Relaxed structures: InAl5

Films of InAl5 with (010) faces were cut to different thicknesses. Each has the bulk's composition, and bare surfaces. Indices refer to the conventional cell of the ordered crystal (C2/m). On the cubic axes of the simpler crystal in which Al and In aren't told apart, (010) is of the type {110}. The in-plane lattice was held at the bulk's, and all atoms relaxed.

The (010) surface of InAl5 (C2/m), 4.5 Å film, relaxed in PBE (VASP):
6
Lattice="5.0731 0.0056 0 -1.5411 4.8754 0 0 0 16.2467" pbc="T T F"
Al 0 0 6.627
Al 1.766 2.441 6.622
Al 2.537 0.003 8.123
In -0.771 2.438 8.123
Al 0 0 9.619
Al 1.766 2.441 9.625

The (010) surface of InAl5 (C2/m), 9.1 Å film, relaxed in PBE (VASP):
12
Lattice="5.0731 0.0056 0 -1.5411 4.8754 0 0 0 20.7935" pbc="T T F"
Al 0 0 6.827
Al 1.766 2.441 6.853
In -0.771 2.438 8.115
Al 2.537 0.003 8.198
Al 0 0 9.71
Al 1.766 2.441 9.781
Al 2.537 0.003 11.013
Al -0.771 2.438 11.083
Al 1.766 2.441 12.595
In 0 0 12.678
Al 2.537 0.003 13.941
Al -0.771 2.438 13.967

The (010) surface of InAl5 (C2/m), 13.6 Å film, relaxed in PBE (VASP):
18
Lattice="5.0731 0.0056 0 -1.5411 4.8754 0 0 0 25.3403" pbc="T T F"
Al 0 0 6.773
Al 1.766 2.441 6.801
In -0.771 2.438 8.127
Al 2.537 0.003 8.197
Al 0 0 9.682
Al 1.766 2.441 9.796
Al 2.537 0.003 11.055
Al -0.771 2.438 11.142
In 0 0 12.67
Al 1.766 2.441 12.67
Al -0.771 2.438 14.199
Al 2.537 0.003 14.285
Al 1.766 2.441 15.544
Al 0 0 15.658
Al 2.537 0.003 17.144
In -0.771 2.438 17.213
Al 1.766 2.441 18.54
Al 0 0 18.567

The (010) surface of InAl5 (C2/m), 18.2 Å film, relaxed in PBE (VASP):
24
Lattice="5.0731 0.0056 0 -1.5411 4.8754 0 0 0 29.8871" pbc="T T F"
Al 0 0 6.879
Al 1.766 2.441 6.911
In -0.771 2.438 8.188
Al 2.537 0.003 8.271
Al 0 0 9.76
Al 1.766 2.441 9.871
Al 2.537 0.003 11.138
Al -0.771 2.438 11.206
In 0 0 12.726
Al 1.766 2.441 12.718
Al -0.771 2.438 14.201
Al 2.537 0.003 14.312
Al 1.766 2.441 15.575
Al 0 0 15.686
Al 2.537 0.003 17.169
In -0.771 2.438 17.161
Al 0 0 18.681
Al 1.766 2.441 18.749
Al 2.537 0.003 20.016
Al -0.771 2.438 20.127
Al 1.766 2.441 21.616
In 0 0 21.699
Al 2.537 0.003 22.976
Al -0.771 2.438 23.009
